Relaxed structures: Pb4H6Cl10Si4

Hydrostatic pressure was applied to Pb4H6Cl10Si4. The atoms and the lattice relaxed at each pressure.

Pb4H6Cl10Si4 (P-1), relaxed in r2SCAN+rVV10 (our DFT code):
{"group": "P-1", "cell": {"a": 6.768, "b": 9.501, "c": 9.721, "alpha": 89.53, "beta": 75.61, "gamma": 86.65}, "sites": [["Cl", "2i", 0.034, 0.6044, 0.1445], ["Cl", "2i", 0.0733, 0.9489, 0.2974], ["Cl", "2i", 0.2055, 0.8821, 0.8944], ["Cl", "2i", 0.2653, 0.2117, 0.0922], ["Cl", "2i", 0.4441, 0.4897, 0.8247], ["H", "2i", 0.0216, 0.6468, 0.4584], ["H", "2i", 0.3186, 0.1744, 0.4139], ["H", "2i", 0.4454, 0.069, 0.659], ["Pb", "2i", 0.1854, 0.6786, 0.5706], ["Pb", "2i", 0.4117, 0.2218, 0.5605], ["Si", "2i", 0.0025, 0.1451, 0.2232], ["Si", "2i", 0.2315, 0.4441, 0.7124]]}

Pb4H6Cl10Si4 (P-1), relaxed in LDA (CP2K):
{"group": "P-1", "cell": {"a": 6.524, "b": 9.244, "c": 9.337, "alpha": 90.14, "beta": 105.09, "gamma": 92.14}, "sites": [["Cl", "2i", 0.0499, 0.3934, 0.8619], ["Cl", "2i", 0.0814, 0.0516, 0.704], ["Cl", "2i", 0.2155, 0.1139, 0.1051], ["Cl", "2i", 0.2742, 0.7812, 0.9199], ["Cl", "2i", 0.4463, 0.5036, 0.1776], ["H", "2i", 0.0228, 0.3501, 0.5533], ["H", "2i", 0.321, 0.8334, 0.5912], ["H", "2i", 0.44, 0.928, 0.3314], ["Pb", "2i", 0.1809, 0.3251, 0.4323], ["Pb", "2i", 0.4154, 0.7831, 0.4428], ["Si", "2i", 0.0046, 0.8523, 0.7785], ["Si", "2i", 0.2261, 0.5599, 0.2914]]}

Pb4H6Cl10Si4 (P-1), at 1.5 GPa, relaxed in r2SCAN+D3(BJ) (our DFT code):
{"group": "P-1", "cell": {"a": 6.37, "b": 9.299, "c": 9.487, "alpha": 88.62, "beta": 70.7, "gamma": 88.25}, "sites": [["Cl", "2i", 0.0726, 0.8809, 0.1176], ["Cl", "2i", 0.1934, 0.6033, 0.8759], ["Cl", "2i", 0.2453, 0.5076, 0.2133], ["Cl", "2i", 0.3721, 0.2106, 0.9637], ["Cl", "2i", 0.4089, 0.9445, 0.7315], ["H", "2i", 0.0603, 0.0582, 0.3392], ["H", "2i", 0.2709, 0.8321, 0.3966], ["H", "2i", 0.4452, 0.6458, 0.5547], ["Pb", "2i", 0.0362, 0.7889, 0.5511], ["Pb", "2i", 0.285, 0.3193, 0.5713], ["Si", "2i", 0.0857, 0.5569, 0.7014], ["Si", "2i", 0.2647, 0.1442, 0.7964]]}

Pb4H6Cl10Si4 (P-1), at 1.5 GPa, relaxed in r2SCAN+rVV10 (our DFT code):
{"group": "P-1", "cell": {"a": 6.353, "b": 9.278, "c": 9.445, "alpha": 88.63, "beta": 70.82, "gamma": 88.28}, "sites": [["Cl", "2i", 0.0727, 0.8801, 0.1176], ["Cl", "2i", 0.1936, 0.6029, 0.8771], ["Cl", "2i", 0.2456, 0.5083, 0.2148], ["Cl", "2i", 0.3726, 0.2104, 0.9662], ["Cl", "2i", 0.4095, 0.9436, 0.7319], ["H", "2i", 0.0582, 0.056, 0.3391], ["H", "2i", 0.2719, 0.8319, 0.3954], ["H", "2i", 0.4431, 0.6461, 0.5567], ["Pb", "2i", 0.0363, 0.7903, 0.551], ["Pb", "2i", 0.2865, 0.3193, 0.5706], ["Si", "2i", 0.0865, 0.5571, 0.701], ["Si", "2i", 0.2658, 0.1442, 0.7973]]}

Pb4H6Cl10Si4 (P-1), at 1.5 GPa, relaxed in LDA (CP2K):
{"group": "P-1", "cell": {"a": 6.189, "b": 9.048, "c": 9.139, "alpha": 88.88, "beta": 71.26, "gamma": 89.25}, "sites": [["Cl", "2i", 0.0836, 0.8813, 0.1155], ["Cl", "2i", 0.2013, 0.601, 0.8805], ["Cl", "2i", 0.2481, 0.5131, 0.2177], ["Cl", "2i", 0.3695, 0.2189, 0.9726], ["Cl", "2i", 0.4089, 0.9432, 0.7355], ["H", "2i", 0.0709, 0.0617, 0.3225], ["H", "2i", 0.271, 0.843, 0.3975], ["H", "2i", 0.4424, 0.6502, 0.5638], ["Pb", "2i", 0.0366, 0.7953, 0.5528], ["Pb", "2i", 0.2858, 0.3199, 0.566], ["Si", "2i", 0.0914, 0.5581, 0.6972], ["Si", "2i", 0.2624, 0.1481, 0.7976]]}

Pb4H6Cl10Si4 (P-1), at 3 GPa, relaxed in r2SCAN+D3(BJ) (our DFT code):
{"group": "P-1", "cell": {"a": 6.193, "b": 9.148, "c": 9.195, "alpha": 89.16, "beta": 71.45, "gamma": 89.31}, "sites": [["Cl", "2i", 0.0759, 0.8793, 0.1159], ["Cl", "2i", 0.1993, 0.6011, 0.8819], ["Cl", "2i", 0.2465, 0.5146, 0.2225], ["Cl", "2i", 0.3718, 0.214, 0.9804], ["Cl", "2i", 0.4133, 0.9428, 0.7381], ["H", "2i", 0.0546, 0.0479, 0.3338], ["H", "2i", 0.2771, 0.8366, 0.3949], ["H", "2i", 0.4287, 0.6431, 0.5608], ["Pb", "2i", 0.0363, 0.7969, 0.554], ["Pb", "2i", 0.296, 0.3182, 0.5683], ["Si", "2i", 0.0926, 0.558, 0.6982], ["Si", "2i", 0.2704, 0.1461, 0.8027]]}

Pb4H6Cl10Si4 (P-1), at 3 GPa, relaxed in r2SCAN+rVV10 (our DFT code):
{"group": "P-1", "cell": {"a": 6.186, "b": 9.136, "c": 9.17, "alpha": 89.2, "beta": 71.5, "gamma": 89.35}, "sites": [["Cl", "2i", 0.0763, 0.8789, 0.1156], ["Cl", "2i", 0.1989, 0.6006, 0.8825], ["Cl", "2i", 0.2476, 0.515, 0.2234], ["Cl", "2i", 0.3716, 0.2138, 0.9821], ["Cl", "2i", 0.4136, 0.9425, 0.7382], ["H", "2i", 0.0537, 0.0464, 0.3338], ["H", "2i", 0.2776, 0.8366, 0.3941], ["H", "2i", 0.4274, 0.6434, 0.562], ["Pb", "2i", 0.0363, 0.7979, 0.554], ["Pb", "2i", 0.2968, 0.3183, 0.568], ["Si", "2i", 0.0921, 0.5582, 0.6978], ["Si", "2i", 0.2707, 0.1462, 0.8032]]}

Pb4H6Cl10Si4 (P-1), at 4.5 GPa, relaxed in r2SCAN+D3(BJ) (our DFT code):
{"group": "P-1", "cell": {"a": 6.076, "b": 9.012, "c": 9.04, "alpha": 89.54, "beta": 89.93, "gamma": 71.67}, "sites": [["Cl", "2i", 0.0814, 0.114, 0.8786], ["Cl", "2i", 0.2028, 0.8852, 0.5991], ["Cl", "2i", 0.2495, 0.2275, 0.5191], ["Cl", "2i", 0.3681, 0.9905, 0.2169], ["Cl", "2i", 0.4153, 0.7406, 0.9421], ["H", "2i", 0.0527, 0.3316, 0.0396], ["H", "2i", 0.282, 0.3942, 0.8381], ["H", "2i", 0.4187, 0.5645, 0.6406], ["Pb", "2i", 0.0364, 0.557, 0.8021], ["Pb", "2i", 0.3012, 0.5662, 0.3171], ["Si", "2i", 0.0957, 0.6962, 0.5583], ["Si", "2i", 0.2714, 0.8063, 0.1475]]}

Pb4H6Cl10Si4 (P-1), at 4.5 GPa, relaxed in r2SCAN+rVV10 (our DFT code):
{"group": "P-1", "cell": {"a": 6.071, "b": 8.996, "c": 9.025, "alpha": 89.55, "beta": 89.96, "gamma": 71.67}, "sites": [["Cl", "2i", 0.0828, 0.1135, 0.8784], ["Cl", "2i", 0.2026, 0.8856, 0.5986], ["Cl", "2i", 0.2506, 0.2282, 0.5197], ["Cl", "2i", 0.3669, 0.9926, 0.2172], ["Cl", "2i", 0.4149, 0.7405, 0.9417], ["H", "2i", 0.0522, 0.3308, 0.0379], ["H", "2i", 0.2822, 0.3935, 0.8382], ["H", "2i", 0.4176, 0.5651, 0.6411], ["Pb", "2i", 0.0366, 0.5575, 0.8032], ["Pb", "2i", 0.3015, 0.5656, 0.3167], ["Si", "2i", 0.0952, 0.696, 0.5582], ["Si", "2i", 0.271, 0.8073, 0.1475]]}

Pb4H6Cl10Si4 (P-1), at 4.5 GPa, relaxed in LDA (CP2K):
{"group": "P-1", "cell": {"a": 5.89, "b": 8.782, "c": 8.807, "alpha": 90.23, "beta": 91.84, "gamma": 105.78}, "sites": [["Cl", "2i", 0.0966, 0.8878, 0.8756], ["Cl", "2i", 0.2136, 0.1138, 0.5936], ["Cl", "2i", 0.2508, 0.7587, 0.5314], ["Cl", "2i", 0.362, 0.9992, 0.2368], ["Cl", "2i", 0.4136, 0.2446, 0.9495], ["H", "2i", 0.096, 0.7193, 0.0693], ["H", "2i", 0.266, 0.5726, 0.8845], ["H", "2i", 0.4188, 0.4395, 0.649], ["Pb", "2i", 0.0284, 0.4292, 0.8099], ["Pb", "2i", 0.2997, 0.4356, 0.3161], ["Si", "2i", 0.101, 0.3113, 0.5561], ["Si", "2i", 0.2623, 0.1877, 0.1566]]}
